Crystal record: Na2AgAuSe2 (P-6m2)

This crystal was derived from Na2AgAuTe2 (P-6m2) by replacing Te by Se.

How was it computed?
The geometry is from r2SCAN (our DFT code, 500 eV cutoff) under symmetry constraints. Values from PBEsol (our DFT code), the machine-learned potential MACE-MPA-0 and WC (GPAW) follow a separate relaxation.

Computing times, on virtual CPUs of a shared AMD EPYC server
Method | k-points | One run
r2SCAN (our DFT code) | 10×10×5 | 50 s on 1 CPU
PBEsol (our DFT code) | 10×10×5 | 33 s on 1 CPU
WC (GPAW) | 10×10×5 | not given
v2-sregTM (VASP) | 10×10×5 | not given
r2SCAN+SOC (our DFT code) | 10×10×5 | 78 s on 2 CPUs
HSE06 (our DFT code) | 10×10×5 | 60 s on 8 CPUs
MACE-MPA-0 | n/a | under 1 s on 1 CPU
One run is the wall time to compute the 6-atom cell from scratch, at fixed geometry with those k-points, plus any analysis of its bands, orbitals and charges, which differs between methods.

The density of states is a broadened average over interpolated bands, and can be 20% or more from the value at the Fermi level itself.

What does the calculation predict?
Property | Method and value
Formation energy (eV/atom) | r2SCAN gives −0.667, PBEsol gives −0.540, MACE-MPA-0 gives −0.580, WC gives −0.552
Volume per atom (Å³) | r2SCAN gives 22.70, PBEsol gives 22.36, MACE-MPA-0 gives 24.29, WC gives 22.53
Bulk modulus (GPa) | MACE-MPA-0 gives 33
Density of states at E_F (states/eV per atom) | r2SCAN gives 0.03, PBEsol gives 0.04, WC gives 0.04
Highest phonon at Γ (cm⁻¹) | r2SCAN gives 185, PBEsol gives 184, MACE-MPA-0 gives 161

It has no band gap in r2SCAN, and the states at the Fermi level are mainly Se p and Au d. It has none in HSE06 either.

What is known of its stability?
At 0 K, r2SCAN finds no imaginary vibration at the zone centre, though PBEsol finds almost no stiffness against one strain.

Where are the atoms?
The crystal is hexagonal (P-6m2). Its primitive cell in POSCAR format:
Na2AgAuSe2
1.0
4.453 0 0
-2.2265 3.8564 0
0 0 7.9299
Na Ag Se Au
2 1 2 1
Direct
0 0 0.249
0 0 0.751
0.3333 0.6667 0
0.3333 0.6667 0.5
0.6667 0.3333 0
0.6667 0.3333 0.5